Relaxed structures: Fe2CoPd

In Fe2CoPd, every Pd atom was replaced by Mn or Ni. Each began in the structure of Fe2CoPd, and the atoms and the lattice relaxed within its symmetry.

Fe2CoNi (P4/mmm), held on the lattice of Fe2CoPd, spin-polarized, relaxed in PBEsol:
{"group": "P4/mmm", "cell": {"a": 3.683, "c": 3.564}, "sites": [["Co", "1d", 0.5, 0.5, 0.5], ["Fe", "2f", 0, 0.5, 0], ["Ni", "1b", 0, 0, 0.5]]}
